Relaxed structures: Ac2O2BrCl

In Ac2O2BrCl, one Cl atom in 4 was replaced by S, Se or I. All runs used one cell of 24 atoms, in which the atoms and the lattice relaxed.

S substituting for Cl in Ac2O2BrCl (P4mm), 1 in 4, spin-polarized, relaxed in r2SCAN:
{"group": "I4mm", "cell": {"a": 8.545, "c": 14.952}, "sites": [["Ac", "2a", 0, 0, 0.166], ["Ac", "2a", 0, 0, 0.6719], ["Ac", "4b", 0, 0.5, 0.1684], ["Ac", "8c", 0.2492, 0.2492, 0.3383], ["Br", "8c", 0.2464, 0.2464, 0.5646], ["Cl", "2a", 0, 0, 0.9302], ["Cl", "4b", 0, 0.5, 0.4283], ["O", "8d", 0, 0.249, 0.2501], ["O", "8d", 0, 0.251, 0.7528], ["S", "2a", 0, 0, 0.415]]}

S substituting for Cl in Ac2O2BrCl (P4mm), 1 in 4, spin-polarized, relaxed in PBEsol:
{"group": "I4mm", "cell": {"a": 8.452, "c": 14.634}, "sites": [["Ac", "2a", 0, 0, 0.17], ["Ac", "2a", 0, 0, 0.6642], ["Ac", "4b", 0, 0.5, 0.1663], ["Ac", "8c", 0.2488, 0.2488, 0.8394], ["Br", "8c", 0.2462, 0.2462, 0.0644], ["Cl", "2a", 0, 0, 0.4324], ["Cl", "4b", 0, 0.5, 0.4305], ["O", "8d", 0, 0.2493, 0.7496], ["O", "8d", 0, 0.2512, 0.2527], ["S", "2a", 0, 0, 0.9155]]}

Se substituting for Cl in Ac2O2BrCl (P4mm), 1 in 4, spin-polarized, relaxed in r2SCAN:
{"group": "I4mm", "cell": {"a": 8.563, "c": 14.992}, "sites": [["Ac", "2a", 0, 0, 0.1674], ["Ac", "2a", 0, 0, 0.6705], ["Ac", "4b", 0, 0.5, 0.1686], ["Ac", "8c", 0.2492, 0.2492, 0.8375], ["Br", "8c", 0.2491, 0.2491, 0.5653], ["Cl", "2a", 0, 0, 0.9283], ["Cl", "4b", 0, 0.5, 0.4274], ["O", "8d", 0, 0.2495, 0.2509], ["O", "8d", 0, 0.2502, 0.7516], ["Se", "2a", 0, 0, 0.4212]]}

Se substituting for Cl in Ac2O2BrCl (P4mm), 1 in 4, spin-polarized, relaxed in PBEsol:
{"group": "I4mm", "cell": {"a": 8.474, "c": 14.647}, "sites": [["Ac", "2a", 0, 0, 0.1655], ["Ac", "2a", 0, 0, 0.6683], ["Ac", "4b", 0, 0.5, 0.1663], ["Ac", "8c", 0.2494, 0.2494, 0.8386], ["Br", "8c", 0.249, 0.249, 0.5648], ["Cl", "2a", 0, 0, 0.9307], ["Cl", "4b", 0, 0.5, 0.4299], ["O", "8d", 0, 0.2498, 0.2504], ["O", "8d", 0, 0.2504, 0.7513], ["Se", "2a", 0, 0, 0.4224]]}

I substituting for Cl in Ac2O2BrCl (P4mm), 1 in 4, relaxed in r2SCAN:
{"group": "I4mm", "cell": {"a": 8.577, "c": 15.292}, "sites": [["Ac", "2a", 0, 0, 0.172], ["Ac", "2a", 0, 0, 0.669], ["Ac", "4b", 0, 0.5, 0.1689], ["Ac", "8c", 0.2468, 0.2468, 0.8339], ["Br", "8c", 0.2423, 0.2423, 0.0672], ["Cl", "2a", 0, 0, 0.92], ["Cl", "4b", 0, 0.5, 0.4245], ["I", "2a", 0, 0, 0.4405], ["O", "8d", 0, 0.2494, 0.7491], ["O", "8d", 0, 0.2516, 0.2528]]}

I substituting for Cl in Ac2O2BrCl (P4mm), 1 in 4, relaxed in PBEsol:
{"group": "I4mm", "cell": {"a": 8.488, "c": 14.931}, "sites": [["Ac", "2a", 0, 0, 0.1679], ["Ac", "2a", 0, 0, 0.6701], ["Ac", "4b", 0, 0.5, 0.1668], ["Ac", "8c", 0.2469, 0.2469, 0.3352], ["Br", "8c", 0.2433, 0.2433, 0.5659], ["Cl", "2a", 0, 0, 0.4225], ["Cl", "4b", 0, 0.5, 0.4273], ["I", "2a", 0, 0, 0.9403], ["O", "8d", 0, 0.2498, 0.2492], ["O", "8d", 0, 0.2516, 0.7524]]}
